Relaxed structures: PtCu

In PtCu, every Cu atom was replaced by Al, Ag or Au. Each began in the structure of PtCu, and the atoms and the lattice relaxed within its symmetry.

PtCu (R-3m), relaxed in AM05 (Quantum ESPRESSO):
{"group": "R-3m", "cell": {"a": 2.691, "c": 12.738}, "sites": [["Cu", "3a", 0, 0, 0], ["Pt", "3b", 0, 0, 0.5]]}

PtAl (R-3m), relaxed in PBEsol (our DFT code):
{"group": "R-3m", "cell": {"a": 2.897, "c": 12.116}, "sites": [["Al", "3a", 0, 0, 0], ["Pt", "3b", 0, 0, 0.5]]}

PtAl (R-3m), relaxed in AM05 (Quantum ESPRESSO):
{"group": "R-3m", "cell": {"a": 2.886, "c": 12.141}, "sites": [["Al", "3a", 0, 0, 0], ["Pt", "3b", 0, 0, 0.5]]}

PtAg (R-3m), relaxed in PBEsol (our DFT code):
{"group": "R-3m", "cell": {"a": 2.767, "c": 14.135}, "sites": [["Ag", "3a", 0, 0, 0], ["Pt", "3b", 0, 0, 0.5]]}

PtAu (R-3m), relaxed in PBE (SIESTA):
{"group": "R-3m", "cell": {"a": 2.853, "c": 14.294}, "sites": [["Au", "3a", 0, 0, 0], ["Pt", "3b", 0, 0, 0.5]]}

PtAg (R-3m), held on the lattice of PtCu, relaxed in PBEsol (our DFT code):
{"group": "R-3m", "cell": {"a": 2.698, "c": 12.752}, "sites": [["Ag", "3a", 0, 0, 0], ["Pt", "3b", 0, 0, 0.5]]}

PtAg (R-3m), held on the lattice of PtCu, relaxed in AM05 (Quantum ESPRESSO):
{"group": "R-3m", "cell": {"a": 2.691, "c": 12.738}, "sites": [["Ag", "3a", 0, 0, 0], ["Pt", "3b", 0, 0, 0.5]]}
